Relaxed structures: SnC

In SnC, every Sn atom was replaced by Ti, Zr, Nb or Hf. Each began in the structure of SnC, and the atoms and the lattice relaxed within its symmetry.

NbC (F-43m), relaxed in PBEsol (GPAW):
{"group": "F-43m", "cell": {"a": 4.793}, "sites": [["C", "4a", 0, 0, 0], ["Nb", "4c", 0.25, 0.25, 0.25]]}

ZrC (F-43m), held on the lattice of SnC, relaxed in PBEsol (GPAW):
{"group": "F-43m", "cell": {"a": 5.027}, "sites": [["C", "4a", 0, 0, 0], ["Zr", "4c", 0.25, 0.25, 0.25]]}
